Crystal record: Eu2Mo3Si4 (P21/c)

The starting structure is that of Tb2Mo3Si4 (P21/c), with Tb replaced by Eu.

VASP relaxed the atoms and the lattice in PBE+U, with PBE PAW potentials (Si, Mo_pv, Eu), a 520 eV cutoff, Gaussian smearing of 0.1 eV, U = 6 eV on Eu f and 4×4×4 k-points along the computed cell's own vectors. The spins are collinear and spin–orbit coupling is left out, so no moment has an orbital part. An atom's moment is the part within a sphere round it, so the atoms' moments needn't add up to the cell's. In a test, a search of spin orders like the one below ended with antiparallel spins for three in four known antiferromagnets, and with parallel ones for seven in eight ferromagnets.

Computing times, on virtual CPUs of a shared Intel Xeon server
Method | k-points | Work | Runs | Total CPU time
PBE+U (VASP) | 4×4×4 | 1 cell of 18 atoms, relaxed | 5 | 27 h
A total includes any relaxation, mostly from another method's geometry, and further runs for band edges, spin states, other properties or references, whose cells and meshes can differ.

The PBE+U formation energy is against the pure elements, each relaxed by the same method, and has no fitted corrections. In a test on known compounds, such values lay typically 0.05 eV per atom from measured enthalpies, and over 0.18 in one case of ten. It doesn't show whether the crystal is stable against other compounds.

The crystal is monoclinic, P21/c (No. 14), with a = 7.007 Å, b = 6.984 Å, c = 6.888 Å, β = 109.2°. These and the sites are of the conventional cell, and the computed one has 18 atoms.

Element | Site | Position | Spin moment in PBE+U (μB)
Si | 4e | 0.0967, 0.0478, 0.3810 | −0.01
Si | 4e | 0.5025, 0.1299, 0.1311 | 0.00
Mo | 2d | 1/2, 0, 1/2 | −0.11
Mo | 4e | 0.2653, 0.3284, 0.2517 | −0.07
Eu | 4e | 0.1799, 0.8384, 0.0581 | 6.64

Property | Method and value
Net spin moment of the 18-atom cell | PBE+U gives 27.57 μB
Formation energy | PBE+U gives −0.344 eV/atom
Volume | PBE+U gives 17.69 Å³ per atom

In PBE+U the state given has parallel spins, and no gap or one of under 0.1 eV. Its spins started with sizes of 7 μB on Eu. The crystal was first relaxed from a start with parallel spins, and two other patterns of signs were then tried at that geometry. The first state is the one given. The nearest other had antiparallel spins that cancel, and lay within 1 meV per atom of Eu of it, above or below. So small a difference leaves the true order open. The relaxation kept the symmetry of the atoms and their starting spins. Any distortions of under 0.02 Å were then averaged out.